In4AsP2Sb (I-42m)

In4AsP2Sb was built from In4P3Sb (I-42m; itself made from InP by substitution) by replacing 33.3% of the P by As in an ordered pattern.

PBEsol: plane-wave DFT (VASP), gave the structure
HSE06: hybrid DFT (VASP), at the PBEsol geometry
MACE-MPA-0: machine-learned potential, relaxed for itself
r2SCAN: meta-GGA DFT (GPAW), at the PBEsol geometry

Computing times, on virtual CPUs of a shared server
Method | k-points | One run
PBEsol (VASP) | 6×6×6 | not given
r2SCAN (GPAW) | 6×6×6 | 8.8 min on 2 CPUs
HSE06 (VASP) | 3×3×3 | not given
MACE-MPA-0 | n/a | under 1 s on 1 CPU
One run is the wall time to compute the 8-atom cell from scratch, at fixed geometry with those k-points, plus any analysis of its bands, orbitals and charges, which differs between methods.

The formation energy's elemental references include orthorhombic P.

Band gap (eV): PBEsol gives 0.00, HSE06 gives 0.69, r2SCAN gives 0.37
Formation energy (eV/atom): PBEsol gives −0.141, MACE-MPA-0 gives −0.185
Volume per atom (Å³): PBEsol gives 28.25, MACE-MPA-0 gives 29.51
Bulk modulus (GPa): PBEsol gives 56, MACE-MPA-0 gives 54

It has no band gap in PBEsol.

At 0 K, PBEsol finds no imaginary vibration at the zone centre. Its PBEsol energy of mixing from In4P3Sb and In4As3Sb in the I-42m structure is +8 meV/atom.

The crystal is tetragonal (I-42m). Its primitive cell in JSON:
{"lattice_angstrom": [[-3.0443, 3.0443, 6.0957], [3.0443, -3.0443, 6.0957], [3.0443, 3.0443, -6.0957]], "species": ["As", "P", "P", "In", "In", "In", "In", "Sb"], "fractional": [[0.5, 0.5, 0.0], [0.75, 0.25, 0.5], [0.25, 0.75, 0.5], [0.8726, 0.3941, 0.0], [0.3941, 0.8726, 0.0], [0.6059, 0.6059, 0.4786], [0.1274, 0.1274, 0.5214], [0.0, 0.0, 0.0]]}

In has 1 As at 2.62, 2 P at 2.58 and 1 Sb at 2.77 Å.